Relaxed structures: Ba2AuO4

Films of Ba2AuO4 with (001) faces were cut to different thicknesses. Each has the bulk's composition, and bare surfaces. Indices refer to the conventional cell of the ordered crystal (I4/mmm). The in-plane lattice was held at the bulk's, and all atoms relaxed.

Ba2AuO4 (I4/mmm), relaxed in PBEsol:
{"group": "I4/mmm", "cell": {"a": 4.171, "c": 12.864}, "sites": [["Au", "2a", 0, 0, 0], ["Ba", "4e", 0, 0, 0.3572], ["O", "4c", 0, 0.5, 0], ["O", "4e", 0, 0, 0.1581]]}

The (001) surface of Ba2AuO4 (I4/mmm), 6.4 Å film, relaxed in r2SCAN:
7
Lattice="4.1984 0 0 0 4.1984 0 0 0 17.0684" pbc="T T F"
O 2.099 2.099 6.489
Ba 0 0 6.678
O 2.099 0 8.534
O 0 2.099 8.534
Au 2.099 2.099 8.534
Ba 0 0 10.39
O 2.099 2.099 10.58

The (001) surface of Ba2AuO4 (I4/mmm), 6.4 Å film, relaxed in PBEsol:
7
Lattice="4.1714 0 0 0 4.1714 0 0 0 17.0684" pbc="T T F"
O 2.086 2.086 6.498
Ba 0 0 6.698
O 2.086 0 8.534
O 0 2.086 8.534
Au 2.086 2.086 8.534
Ba 0 0 10.37
O 2.086 2.086 10.571

The (001) surface of Ba2AuO4 (I4/mmm), 12.9 Å film, relaxed in r2SCAN:
14
Lattice="4.1984 0 0 0 4.1984 0 0 0 23.5018" pbc="T T F"
O 2.099 2.099 6.46
Ba 0 0 6.642
O 2.099 0 8.453
O 0 2.099 8.453
Au 2.099 2.099 8.49
Ba 0 0 10.356
O 2.099 2.099 10.552
O 0 0 12.95
Ba 2.099 2.099 13.146
Au 0 0 15.011
O 2.099 0 15.048
O 0 2.099 15.048
Ba 2.099 2.099 16.86
O 0 0 17.042

The (001) surface of Ba2AuO4 (I4/mmm), 12.9 Å film, relaxed in PBEsol:
14
Lattice="4.1714 0 0 0 4.1714 0 0 0 23.5018" pbc="T T F"
O 2.086 2.086 6.511
Ba 0 0 6.698
O 2.086 0 8.483
O 0 2.086 8.483
Au 2.086 2.086 8.533
Ba 0 0 10.373
O 2.086 2.086 10.585
O 0 0 12.917
Ba 2.086 2.086 13.129
Au 0 0 14.969
O 2.086 0 15.019
O 0 2.086 15.019
Ba 2.086 2.086 16.804
O 0 0 16.991

The (001) surface of Ba2AuO4 (I4/mmm), 19.3 Å film, relaxed in r2SCAN:
21
Lattice="4.1984 0 0 0 4.1984 0 0 0 29.9351" pbc="T T F"
O 2.099 2.099 6.418
Ba 0 0 6.602
O 2.099 0 8.416
O 0 2.099 8.416
Au 2.099 2.099 8.449
Ba 0 0 10.321
O 2.099 2.099 10.509
O 0 0 12.921
Ba 2.099 2.099 13.113
Au 0 0 14.968
O 2.099 0 14.968
O 0 2.099 14.968
Ba 2.099 2.099 16.822
O 0 0 17.014
O 2.099 2.099 19.426
Ba 0 0 19.614
O 2.099 0 21.519
O 0 2.099 21.519
Au 2.099 2.099 21.486
Ba 0 0 23.333
O 2.099 2.099 23.517

The (001) surface of Ba2AuO4 (I4/mmm), 19.3 Å film, relaxed in PBEsol:
21
Lattice="4.1714 0 0 0 4.1714 0 0 0 29.9351" pbc="T T F"
O 2.086 2.086 6.508
Ba 0 0 6.698
O 2.086 0 8.487
O 0 2.086 8.487
Au 2.086 2.086 8.53
Ba 0 0 10.379
O 2.086 2.086 10.579
O 0 0 12.93
Ba 2.086 2.086 13.134
Au 0 0 14.968
O 2.086 0 14.968
O 0 2.086 14.968
Ba 2.086 2.086 16.801
O 0 0 17.005
O 2.086 2.086 19.356
Ba 0 0 19.557
O 2.086 0 21.448
O 0 2.086 21.448
Au 2.086 2.086 21.405
Ba 0 0 23.237
O 2.086 2.086 23.427
